Relaxed structures: Hf2Mo2C3

Biaxial strain was applied to Hf2Mo2C3 in the (11-20) plane. Positive strain is tensile. Indices refer to the conventional cell of the ordered crystal (R3m). The atoms and the rest of the lattice relaxed, so that the only stress is the imposed one.

Hf2Mo2C3 (R3m), +1% biaxial strain in the (11-20) plane, relaxed in PBE (VASP):
{"group": "Cm", "cell": {"a": 5.629, "b": 3.193, "c": 10.247, "beta": 100.55}, "sites": [["C", "2a", 0.0061, 0.5, 0.5197], ["C", "2a", 0.0891, 0, 0.2688], ["C", "2a", 0.4947, 0.5, 0.9853], ["Hf", "2a", 0.1224, 0.5, 0.8649], ["Hf", "2a", 0.3756, 0, 0.1268], ["Mo", "2a", 0.2025, 0, 0.6051], ["Mo", "2a", 0.2946, 0.5, 0.3844]]}

Hf2Mo2C3 (R3m), +2% biaxial strain in the (11-20) plane, relaxed in PBE (VASP):
{"group": "Cm", "cell": {"a": 5.685, "b": 3.173, "c": 10.349, "beta": 100.55}, "sites": [["C", "2a", 0.0055, 0.5, 0.5192], ["C", "2a", 0.0888, 0, 0.2689], ["C", "2a", 0.4945, 0.5, 0.9858], ["Hf", "2a", 0.1234, 0.5, 0.8661], ["Hf", "2a", 0.3759, 0, 0.1267], ["Mo", "2a", 0.2026, 0, 0.6041], ["Mo", "2a", 0.2943, 0.5, 0.3842]]}

Hf2Mo2C3 (R3m), +3% biaxial strain in the (11-20) plane, relaxed in PBE (VASP):
{"group": "Cm", "cell": {"a": 5.741, "b": 3.155, "c": 10.45, "beta": 100.55}, "sites": [["C", "2a", 0.0053, 0, 0.0137], ["C", "2a", 0.4114, 0.5, 0.7311], ["C", "2a", 0.4956, 0, 0.4813], ["Hf", "2a", 0.1233, 0.5, 0.8731], ["Hf", "2a", 0.3753, 0, 0.1324], ["Mo", "2a", 0.2062, 0, 0.616], ["Mo", "2a", 0.2979, 0.5, 0.3973]]}

Hf2Mo2C3 (R3m), +3% biaxial strain in the (11-20) plane, other dimensions held, relaxed in PBE (VASP):
{"group": "Cm", "cell": {"a": 5.741, "b": 3.218, "c": 10.45, "beta": 100.55}, "sites": [["C", "2a", 0.0046, 0.5, 0.5197], ["C", "2a", 0.0888, 0, 0.2688], ["C", "2a", 0.4959, 0.5, 0.9863], ["Hf", "2a", 0.125, 0.5, 0.869], ["Hf", "2a", 0.3779, 0, 0.1284], ["Mo", "2a", 0.2001, 0, 0.6001], ["Mo", "2a", 0.2926, 0.5, 0.3826]]}
